Relaxed structures: CaPtMnSi2

In CaPtMnSi2, every Mn atom was replaced by Fe, Ni or Cu. Each began in the structure of CaPtMnSi2, and the atoms and the lattice relaxed within its symmetry.

CaPtMnSi2 (I-4m2), spin-polarized, relaxed in LDA (VASP) (doubtful):
{"group": "I-4m2", "cell": {"a": 4.009, "c": 9.831}, "sites": [["Ca", "2a", 0, 0, 0], ["Mn", "2c", 0, 0.5, 0.25], ["Pt", "2d", 0, 0.5, 0.75], ["Si", "4e", 0, 0, 0.3748]]}

CaPtMnSi2 (I-4m2), spin-polarized, relaxed in optPBE-vdW (VASP):
{"group": "I-4m2", "cell": {"a": 4.072, "c": 10.195}, "sites": [["Ca", "2a", 0, 0, 0], ["Mn", "2c", 0, 0.5, 0.25], ["Pt", "2d", 0, 0.5, 0.75], ["Si", "4e", 0, 0, 0.3786]]}

CaPtFeSi2 (I-4m2), relaxed in optPBE-vdW (VASP):
{"group": "I-4m2", "cell": {"a": 4.049, "c": 10.056}, "sites": [["Ca", "2a", 0, 0, 0], ["Fe", "2c", 0, 0.5, 0.25], ["Pt", "2d", 0, 0.5, 0.75], ["Si", "4e", 0, 0, 0.3753]]}

CaPtFeSi2 (I-4m2), relaxed in HSE06 (our DFT code):
{"group": "I-4m2", "cell": {"a": 4.02, "c": 9.895}, "sites": [["Ca", "2a", 0, 0, 0], ["Fe", "2c", 0, 0.5, 0.25], ["Pt", "2d", 0, 0.5, 0.75], ["Si", "4e", 0, 0, 0.3719]]}

CaPtNiSi2 (I-4m2), relaxed in PBEsol (our DFT code):
{"group": "I-4m2", "cell": {"a": 4.039, "c": 9.834}, "sites": [["Ca", "2a", 0, 0, 0], ["Ni", "2c", 0, 0.5, 0.25], ["Pt", "2d", 0, 0.5, 0.75], ["Si", "4e", 0, 0, 0.3765]]}

CaPtNiSi2 (I-4m2), relaxed in LDA (VASP):
{"group": "I-4m2", "cell": {"a": 4.009, "c": 9.776}, "sites": [["Ca", "2a", 0, 0, 0], ["Ni", "2c", 0, 0.5, 0.25], ["Pt", "2d", 0, 0.5, 0.75], ["Si", "4e", 0, 0, 0.3769]]}

CaPtNiSi2 (I-4m2), relaxed in optPBE-vdW (VASP):
{"group": "I-4m2", "cell": {"a": 4.128, "c": 9.869}, "sites": [["Ca", "2a", 0, 0, 0], ["Ni", "2c", 0, 0.5, 0.25], ["Pt", "2d", 0, 0.5, 0.75], ["Si", "4e", 0, 0, 0.3758]]}

CaPtNiSi2 (I-4m2), relaxed in HSE06 (our DFT code):
{"group": "I-4m2", "cell": {"a": 4.052, "c": 9.879}, "sites": [["Ca", "2a", 0, 0, 0], ["Ni", "2c", 0, 0.5, 0.25], ["Pt", "2d", 0, 0.5, 0.75], ["Si", "4e", 0, 0, 0.3766]]}

CaPtCuSi2 (I-4m2), relaxed in PBEsol (our DFT code):
{"group": "I-4m2", "cell": {"a": 4.085, "c": 9.868}, "sites": [["Ca", "2a", 0, 0, 0], ["Cu", "2c", 0, 0.5, 0.25], ["Pt", "2d", 0, 0.5, 0.75], ["Si", "4e", 0, 0, 0.3795]]}

CaPtCuSi2 (I-4m2), relaxed in LDA (VASP):
{"group": "I-4m2", "cell": {"a": 4.053, "c": 9.816}, "sites": [["Ca", "2a", 0, 0, 0], ["Cu", "2c", 0, 0.5, 0.25], ["Pt", "2d", 0, 0.5, 0.75], ["Si", "4e", 0, 0, 0.3799]]}

CaPtCuSi2 (I-4m2), relaxed in optPBE-vdW (VASP):
{"group": "I-4m2", "cell": {"a": 4.17, "c": 9.935}, "sites": [["Ca", "2a", 0, 0, 0], ["Cu", "2c", 0, 0.5, 0.25], ["Pt", "2d", 0, 0.5, 0.75], ["Si", "4e", 0, 0, 0.3798]]}

CaPtCuSi2 (I-4m2), relaxed in HSE06 (our DFT code):
{"group": "I-4m2", "cell": {"a": 4.142, "c": 9.828}, "sites": [["Ca", "2a", 0, 0, 0], ["Cu", "2c", 0, 0.5, 0.25], ["Pt", "2d", 0, 0.5, 0.75], ["Si", "4e", 0, 0, 0.3784]]}
